Relaxed structures from a DFT study of interstitial C in SnO (P4/nmm)

They can include metastable forms and reference structures, such as a clean host or a free molecule. Learned potentials proposed many of the starting structures, and made any amorphous part.

A periodic cell (1 C, 24 O and 24 Sn atoms, charge +3, net moment 1 μB), relaxed in HSE06:
49
Lattice="7.5891 -3.7946 4.7668 3.7946 7.5891 -4.7668 -3.7946 7.5891 4.7668" pbc="T T T"
Sn 2.88 3.048 -1.361
Sn 2.819 6.771 -1.149
Sn 2.808 10.327 -1.137
Sn 6.622 6.734 -1.025
O 1.123 2.853 -0.082
O 2.862 4.896 -0.122
O 4.592 2.915 -0.009
O 8.508 2.93 0.024
O 8.545 6.569 -0.024
O 0.878 6.663 -0.04
O 4.735 6.763 0.004
O 4.812 10.275 -0.018
O 0.882 10.444 -0.015
O 2.918 12.171 -0.042
O 6.541 4.79 0.08
O 2.771 8.551 0.122
O 6.691 8.446 0.346
Sn 1.265 0.972 0.783
Sn 4.501 1.003 0.802
Sn 1.016 4.775 1.098
Sn 4.652 4.816 1.136
Sn 0.849 8.55 1.137
Sn 8.494 4.757 1.216
Sn 1.019 12.314 1.154
Sn 4.68 8.511 1.286
C 2.885 1.047 2.322
Sn -0.881 6.44 3.467
Sn 6.614 2.8 3.614
Sn 6.679 -0.985 3.661
Sn 2.822 6.661 3.655
Sn 6.586 6.696 3.657
Sn 6.649 10.434 3.707
Sn 2.822 10.52 3.674
Sn 2.88 2.603 3.867
O -0.891 8.534 4.213
O 2.853 4.604 4.645
O 6.525 4.737 4.673
O 6.711 0.852 4.797
O 4.742 2.701 4.793
O -2.643 6.635 4.764
O 4.648 6.73 4.824
O 6.875 -2.838 4.941
O 0.885 6.624 4.852
O 2.643 8.617 4.895
O 6.661 8.62 4.86
Sn 0.948 4.649 5.899
Sn 4.729 4.734 5.869
Sn 4.849 0.842 6.024
Sn 4.719 8.59 5.974

A periodic cell (1 C, 24 O and 24 Sn atoms, charge +2), relaxed in DD-RSH-CAM:
49
Lattice="7.5891 -3.7946 4.7668 3.7946 7.5891 -4.7668 -3.7946 7.5891 4.7668" pbc="T T T"
Sn 2.423 10.043 -1.591
Sn 2.813 6.529 -1.157
Sn 6.629 6.65 -1.169
Sn 2.809 2.854 -1.129
O 2.811 8.486 -0.169
O 0.868 10.447 -0.176
C 3.567 11.203 -0.191
O 4.733 2.83 -0.065
O 6.586 4.72 -0.143
O 2.847 0.965 -0.012
O 2.833 4.712 0.028
O 10.437 4.706 -0.003
O 0.944 6.605 -0.01
O 4.726 6.588 -0.01
O 8.49 6.648 -0.028
O 6.536 8.613 -0.008
O 0.957 2.833 0.06
O 3.115 12.271 0.3
Sn 8.432 4.653 1.002
Sn 0.936 8.527 1.035
Sn 0.922 0.922 1.131
Sn 4.776 1.029 1.123
Sn 4.766 4.687 1.08
Sn 4.71 8.379 1.111
Sn 0.776 12.308 1.112
Sn 0.957 4.744 1.178
Sn 2.804 10.395 3.518
Sn 6.67 2.797 3.596
Sn 3.003 2.877 3.648
Sn 6.535 6.652 3.578
Sn 6.639 10.448 3.594
Sn 6.692 -0.913 3.731
Sn 2.864 6.646 3.681
Sn -0.916 6.767 3.657
O 4.71 10.419 4.624
O 6.645 4.743 4.665
O 2.845 8.552 4.744
O 6.593 8.571 4.723
O 6.654 0.928 4.818
O 4.791 2.815 4.752
O -2.769 6.562 4.755
O 4.762 6.657 4.803
O 2.943 4.777 4.884
O 1.014 6.676 4.879
O 0.882 3.204 5.006
Sn 4.737 0.916 5.882
Sn 4.865 4.753 5.895
Sn 4.715 8.589 5.867
Sn 1.324 5.073 6.255

A periodic cell (1 C, 24 O and 24 Sn atoms, charge +1, net moment 1 μB), relaxed in DD-RSH-CAM:
49
Lattice="7.5891 -3.7946 4.7668 3.7946 7.5891 -4.7668 -3.7946 7.5891 4.7668" pbc="T T T"
Sn 2.442 10.022 -1.61
Sn 2.818 6.528 -1.16
Sn 6.632 6.626 -1.19
Sn 2.8 2.857 -1.134
O 2.824 8.467 -0.15
O 0.87 10.441 -0.165
C 3.562 11.167 -0.167
O 4.728 2.832 -0.073
O 6.591 4.707 -0.137
O 2.839 4.718 0.032
O 10.453 4.706 0.013
O 0.941 6.604 -0.025
O 4.747 6.593 -0.01
O 8.485 6.643 -0.017
O 0.953 2.856 0.072
Sn 8.434 4.662 1.017
Sn 0.944 8.546 1.036
Sn 4.765 1.037 1.116
Sn 4.768 4.699 1.082
Sn 4.728 8.382 1.112
Sn 0.77 12.31 1.118
Sn 0.932 0.941 1.159
Sn 0.951 4.763 1.184
Sn 2.808 10.391 3.526
Sn 6.664 2.786 3.597
Sn 3 2.875 3.642
Sn 6.55 6.624 3.565
Sn -0.943 6.762 3.633
Sn 6.652 10.444 3.58
Sn 6.685 -0.926 3.727
Sn 2.861 6.635 3.675
O 4.72 10.428 4.627
O 2.758 1.017 4.741
O 6.644 4.724 4.67
O 2.846 8.549 4.739
O -0.967 8.558 4.736
O 6.594 8.57 4.714
O 6.632 0.924 4.825
O 4.776 2.831 4.757
O -2.776 6.563 4.759
O 4.77 6.654 4.792
O 2.926 4.788 4.888
O 0.999 6.705 4.852
O 0.886 3.177 5.025
O -0.652 4.685 5.045
Sn 4.725 0.928 5.911
Sn 4.854 4.765 5.908
Sn 4.72 8.593 5.856
Sn 1.307 5.114 6.259

A periodic cell (1 C, 24 O and 24 Sn atoms), relaxed in DD-RSH-CAM:
49
Lattice="7.5891 -3.7946 4.7668 3.7946 7.5891 -4.7668 -3.7946 7.5891 4.7668" pbc="T T T"
Sn 2.95 2.901 -1.202
Sn 2.818 6.712 -1.071
Sn 2.829 10.397 -1.126
Sn 6.501 6.805 -0.835
O 1.107 2.772 0.032
O 8.465 3.025 -0.029
O 2.875 4.809 0.003
O 6.523 4.922 -0.034
O 0.951 6.644 0.032
O 4.755 10.386 -0.006
O 0.892 10.499 -0.003
O 4.706 2.847 0.065
O 4.657 6.772 0.134
O 2.757 8.598 0.075
O 6.663 8.522 0.369
Sn 1.138 0.842 0.799
Sn 1.012 4.722 1.133
Sn 8.486 4.807 1.108
Sn 0.881 8.557 1.123
Sn 0.991 12.371 1.066
Sn 4.543 0.822 1.225
Sn 4.681 4.718 1.199
Sn 4.661 8.629 1.276
C 2.497 0.628 2.386
Sn -0.82 6.553 3.458
Sn 6.688 -0.938 3.609
Sn 2.772 2.644 3.566
Sn 6.661 2.816 3.606
Sn 6.613 6.659 3.644
Sn 2.779 10.401 3.634
Sn 6.573 10.458 3.633
Sn 2.894 6.6 3.692
O -0.883 8.515 4.408
O 4.717 -0.941 4.636
O -2.778 6.614 4.581
O 3.045 8.525 4.579
O 6.756 0.859 4.723
O -0.922 4.678 4.676
O 6.664 4.735 4.682
O 0.91 6.619 4.735
O 4.829 2.751 4.764
O 4.827 6.613 4.827
O 6.593 8.651 4.772
O 6.776 -2.863 4.873
O 2.866 4.872 4.959
Sn 4.848 0.978 5.941
Sn 0.96 4.743 5.873
Sn 4.769 4.705 5.888
Sn 4.707 8.558 5.867

A periodic cell (1 C, 24 O and 24 Sn atoms, charge -1, net moment 1 μB), relaxed in DD-RSH-CAM:
49
Lattice="7.5891 -3.7946 4.7668 3.7946 7.5891 -4.7668 -3.7946 7.5891 4.7668" pbc="T T T"
Sn 2.941 2.928 -1.264
Sn 2.871 6.695 -1.104
Sn 6.51 6.737 -1.121
Sn 2.879 10.375 -1.108
O 1.05 2.869 -0.11
O 8.598 2.947 -0.012
O 2.885 4.815 -0.043
O 0.962 6.642 -0.004
O 8.585 6.602 0.023
O 0.946 10.441 -0.002
O 4.778 10.394 0.036
O 2.885 12.253 -0.042
O 4.609 2.803 0.085
O 4.746 6.69 0.07
O 2.827 8.547 0.074
O 6.56 4.606 0.221
O 6.713 8.519 0.223
Sn 1.09 0.943 0.684
Sn 1.018 4.74 1.082
Sn 0.93 8.533 1.129
Sn 1.009 12.341 1.085
Sn 4.688 4.708 1.222
Sn 8.483 4.759 1.168
Sn 4.763 8.542 1.216
Sn 4.448 0.934 1.264
C 2.268 0.912 2.375
Sn -0.834 6.548 3.489
Sn 6.59 -0.901 3.598
Sn 2.747 2.695 3.615
Sn 6.623 2.832 3.63
Sn 6.648 6.628 3.65
Sn 6.618 10.424 3.611
Sn 2.847 6.659 3.729
Sn 2.805 10.442 3.739
O -0.957 8.53 4.313
O -2.757 6.608 4.635
O 6.703 0.918 4.732
O 6.665 4.735 4.73
O 3.029 8.559 4.683
O 6.656 8.58 4.737
O 6.784 -2.853 4.763
O 4.803 2.813 4.809
O 4.821 6.631 4.787
O 0.847 6.671 4.819
O 2.832 4.91 4.957
Sn 4.806 0.94 5.938
Sn 4.748 4.726 5.889
Sn 0.947 4.764 5.938
Sn 4.763 8.561 5.871

A periodic cell (1 C, 24 O and 24 Sn atoms, charge -2), relaxed in DD-RSH-CAM:
49
Lattice="7.5891 -3.7946 4.7668 3.7946 7.5891 -4.7668 -3.7946 7.5891 4.7668" pbc="T T T"
Sn 2.863 2.849 -1.211
Sn 2.873 6.672 -1.208
Sn 6.617 6.614 -1.123
Sn 2.835 10.425 -1.149
O 6.787 4.738 -0.197
O 0.971 6.755 -0.151
O 4.811 2.841 -0.083
O 0.922 2.851 -0.104
O 2.869 4.791 -0.088
O 10.281 4.778 -0.135
O 4.758 6.782 -0.128
O 0.933 10.41 -0.087
O 0.931 14.106 -0.091
O 2.854 8.582 -0.035
O 2.808 12.263 -0.036
O 6.677 8.603 0.136
O 4.748 10.444 0.052
Sn 8.522 4.749 1.031
Sn 0.954 8.508 1.036
Sn 0.903 12.336 1.046
Sn 4.703 8.461 1.143
Sn 1.209 1.23 1.315
Sn 4.475 1.223 1.326
Sn 1.213 4.509 1.275
Sn 4.504 4.481 1.309
C 2.874 2.862 1.992
Sn 6.595 -0.939 3.578
Sn 6.704 2.807 3.629
Sn -0.984 6.608 3.591
Sn 2.787 6.642 3.644
Sn 6.608 6.613 3.574
Sn 2.892 10.412 3.577
Sn 6.661 10.481 3.652
Sn 2.872 2.872 4.057
O 6.544 0.951 4.639
O 0.911 6.478 4.618
O 2.974 8.49 4.584
O 6.634 4.748 4.742
O 4.736 6.567 4.729
O -0.951 8.5 4.691
O 6.591 8.474 4.729
O 4.691 -0.883 4.757
O 4.759 10.389 4.77
O 4.771 2.897 4.88
O 2.86 4.728 4.931
Sn 4.697 8.507 5.808
Sn 4.863 0.907 5.922
Sn 0.855 4.827 5.914
Sn 4.827 4.808 5.947

A periodic cell (1 C, 24 O and 24 Sn atoms, charge +4), relaxed in DD-RSH-CAM:
49
Lattice="7.5891 -3.7946 4.7668 3.7946 7.5891 -4.7668 -3.7946 7.5891 4.7668" pbc="T T T"
Sn 2.915 3.049 -1.315
Sn 2.759 6.76 -1.14
Sn 2.762 10.329 -1.124
Sn 6.608 6.823 -0.895
O 1.143 2.826 -0.065
O 2.882 4.888 -0.095
O 6.537 4.902 -0.068
O 2.913 12.185 -0.064
O 4.644 2.905 0.046
O 8.459 2.925 0.028
O 0.885 6.635 0.003
O 4.724 6.798 -0.038
O 4.78 10.267 -0.025
O 0.883 10.479 0.032
O 2.726 8.546 0.101
O 6.657 8.48 0.415
Sn 1.259 0.948 0.75
Sn 4.533 0.969 0.806
Sn 1.038 4.755 1.111
Sn 4.683 4.852 1.091
Sn 0.836 8.544 1.143
Sn 1.033 12.343 1.131
Sn 8.488 4.777 1.152
Sn 4.602 8.526 1.279
C 2.866 0.946 2.347
Sn -0.864 6.451 3.471
Sn 6.651 2.779 3.632
Sn 6.717 -0.958 3.663
Sn 2.834 6.651 3.663
Sn 6.6 6.71 3.695
Sn 6.629 10.425 3.727
Sn 2.816 10.484 3.666
Sn 2.857 2.58 3.915
O -0.862 8.538 4.247
O 2.847 4.554 4.644
O 4.722 -0.953 4.69
O 4.737 2.682 4.748
O 6.556 4.727 4.672
O -2.652 6.642 4.73
O 6.756 0.848 4.808
O 0.909 6.609 4.841
O 4.655 6.701 4.815
O 6.854 -2.839 4.921
O 2.657 8.59 4.87
O 6.67 8.631 4.896
Sn 4.74 4.717 5.829
Sn 0.939 4.635 5.852
Sn 4.887 0.868 6.008
Sn 4.709 8.581 5.965

A periodic cell (1 C, 24 O and 24 Sn atoms, charge -4), relaxed in DD-RSH-CAM:
49
Lattice="7.5891 -3.7946 4.7668 3.7946 7.5891 -4.7668 -3.7946 7.5891 4.7668" pbc="T T T"
Sn 2.694 10.358 -1.488
Sn 2.81 2.901 -1.189
Sn 2.882 6.655 -1.231
Sn 6.654 6.634 -1.133
O 0.969 6.833 -0.254
O 6.752 4.737 -0.229
O 4.769 6.862 -0.18
O 2.802 12.093 -0.193
O 4.848 2.842 -0.076
O 0.938 2.874 -0.089
O 2.96 4.8 -0.135
O 2.854 8.666 -0.061
O 10.274 4.715 -0.005
O 8.515 6.626 0.085
O 0.725 10.407 0.14
Sn 0.965 8.496 1.038
Sn 0.975 12.321 1.037
Sn 8.45 4.7 1.104
Sn 4.654 8.511 1.115
Sn 4.51 1.199 1.256
Sn 4.505 4.479 1.288
Sn 1.253 1.326 1.466
Sn 1.165 4.367 1.553
C 2.918 2.905 2.035
Sn -0.998 6.655 3.513
Sn 6.708 2.816 3.587
Sn 2.769 6.645 3.601
Sn 6.643 6.628 3.624
Sn 2.865 10.421 3.553
Sn 6.588 -0.992 3.671
Sn 6.692 10.487 3.688
Sn 2.944 2.866 4.087
O 0.854 6.433 4.548
O 6.469 0.951 4.609
O -2.777 6.472 4.626
O 2.897 8.461 4.634
O -0.915 8.563 4.624
O 6.581 4.697 4.719
O 4.691 10.361 4.7
O 4.819 6.646 4.754
O 6.617 8.6 4.771
O 2.981 0.96 4.871
O 1.124 2.832 4.916
O 2.897 4.806 4.885
O 4.746 2.925 4.972
Sn 0.784 4.755 5.821
Sn 4.688 8.543 5.803
Sn 4.861 0.889 5.95
Sn 4.831 4.843 5.951

A periodic cell (1 C, 24 O and 24 Sn atoms, charge -3, net moment 1 μB), relaxed in DD-RSH-CAM:
49
Lattice="7.5891 -3.7946 4.7668 3.7946 7.5891 -4.7668 -3.7946 7.5891 4.7668" pbc="T T T"
Sn 2.862 2.85 -1.223
Sn 2.875 6.661 -1.212
Sn 2.815 10.411 -1.218
Sn 6.625 6.599 -1.124
O 6.799 4.733 -0.175
O 0.979 6.758 -0.156
O 4.819 2.832 -0.088
O 0.907 2.865 -0.109
O 2.88 4.766 -0.096
O 10.269 4.764 -0.13
O 4.754 6.796 -0.142
O 0.917 10.408 -0.064
O 2.807 12.248 -0.073
O 0.93 14.084 -0.114
O 2.854 8.591 -0.048
O 6.686 8.596 0.139
O 4.755 10.44 0.072
Sn 0.962 8.5 1.039
Sn 0.922 12.329 1.04
Sn 8.53 4.745 1.073
Sn 4.695 8.464 1.137
Sn 4.507 4.45 1.333
Sn 1.218 4.501 1.313
Sn 4.474 1.236 1.354
Sn 1.211 1.281 1.355
C 2.874 2.869 2.013
Sn 6.584 -0.944 3.583
Sn 6.728 2.815 3.575
Sn -0.993 6.628 3.579
Sn 2.786 6.648 3.629
Sn 6.617 6.604 3.578
Sn 2.901 10.41 3.586
Sn 6.655 10.478 3.648
Sn 2.868 2.878 4.079
O 6.522 0.97 4.606
O 0.895 6.477 4.592
O 2.977 8.482 4.6
O 6.639 4.735 4.739
O 4.754 6.561 4.725
O -0.967 8.531 4.686
O 6.591 8.478 4.735
O 4.703 -0.89 4.778
O 4.755 10.378 4.783
O 4.756 2.92 4.885
O 2.847 4.751 4.929
Sn 4.703 8.501 5.821
Sn 4.873 0.917 5.919
Sn 0.837 4.835 5.9
Sn 4.831 4.808 5.946

A periodic cell (1 C, 24 O and 24 Sn atoms, charge +3, net moment 1 μB), relaxed in DD-RSH-CAM:
49
Lattice="7.5891 -3.7946 4.7668 3.7946 7.5891 -4.7668 -3.7946 7.5891 4.7668" pbc="T T T"
Sn 2.889 3.017 -1.328
Sn 2.812 6.744 -1.133
Sn 2.802 10.339 -1.118
Sn 6.611 6.768 -0.937
O 1.102 2.834 -0.068
O 2.877 4.862 -0.097
O 2.905 12.207 -0.057
O 4.638 2.885 0.002
O 8.49 2.917 0.023
O 6.551 4.834 -0.001
O 0.899 6.642 -0.032
O 8.522 6.618 -0.022
O 4.734 6.755 0.014
O 4.784 10.308 -0.002
O 0.898 10.453 0.006
O 2.767 8.544 0.096
O 6.659 8.487 0.367
Sn 1.228 0.955 0.785
Sn 4.538 0.974 0.819
Sn 1.03 4.765 1.099
Sn 4.677 4.802 1.115
Sn 0.858 8.538 1.116
Sn 1.018 12.329 1.127
Sn 8.496 4.76 1.177
Sn 4.654 8.529 1.279
C 2.867 0.963 2.353
Sn -0.886 6.471 3.47
Sn 6.631 2.786 3.631
Sn 6.681 -0.961 3.677
Sn 2.835 6.652 3.663
Sn 6.607 6.692 3.673
Sn 6.637 10.434 3.715
Sn 2.822 10.486 3.671
Sn 2.859 2.638 3.868
O -0.889 8.536 4.26
O 2.848 4.617 4.684
O 6.559 4.723 4.677
O -2.686 6.65 4.733
O 6.724 0.867 4.806
O 4.734 2.72 4.778
O 0.902 6.626 4.81
O 4.675 6.703 4.806
O 6.828 -2.836 4.91
O 2.678 8.587 4.864
O 6.665 8.614 4.852
Sn 4.74 4.732 5.843
Sn 0.937 4.669 5.872
Sn 4.721 8.577 5.948
Sn 4.847 0.882 6.013

A periodic cell (24 O and 24 Sn atoms), relaxed in DD-RSH-CAM:
48
Lattice="7.5891 -3.7946 4.7668 3.7946 7.5891 -4.7668 -3.7946 7.5891 4.7668" pbc="T T T"
Sn 2.825 2.838 -1.132
Sn 2.819 6.638 -1.13
Sn 6.613 6.634 -1.137
Sn 2.817 10.427 -1.132
O 0.927 2.838 -0.017
O 4.722 2.842 -0.005
O 2.824 4.74 -0.015
O 6.606 4.746 -0.017
O 10.411 4.729 -0.006
O 0.923 6.632 -0.015
O 4.713 6.644 -0.012
O 8.518 6.628 -0.017
O 2.814 8.541 -0.008
O 6.623 8.526 -0.014
O 0.91 10.43 -0.011
O 4.726 10.43 -0.022
O 2.816 12.31 -0.013
Sn 0.932 0.945 1.103
Sn 4.719 0.942 1.108
Sn 0.929 4.737 1.109
Sn 4.719 4.741 1.108
Sn 8.509 4.74 1.107
Sn 0.919 8.533 1.106
Sn 4.723 8.536 1.103
Sn 0.924 12.332 1.106
Sn 6.615 -0.959 3.633
Sn 2.822 2.838 3.632
Sn 6.61 2.837 3.628
Sn -0.971 6.625 3.631
Sn 2.824 6.635 3.634
Sn 6.615 6.635 3.634
Sn 2.814 10.43 3.635
Sn 6.616 10.432 3.633
O 6.611 4.729 4.744
O -0.963 8.532 4.745
O 4.704 10.432 4.748
O 6.619 0.939 4.752
O 4.717 2.836 4.761
O 2.834 4.744 4.756
O -2.855 6.641 4.752
O 0.918 6.624 4.754
O 4.73 6.645 4.754
O 2.811 8.521 4.753
O 6.616 8.552 4.753
Sn 4.723 0.938 5.876
Sn 0.929 4.737 5.869
Sn 4.726 4.742 5.874
Sn 4.717 8.537 5.872
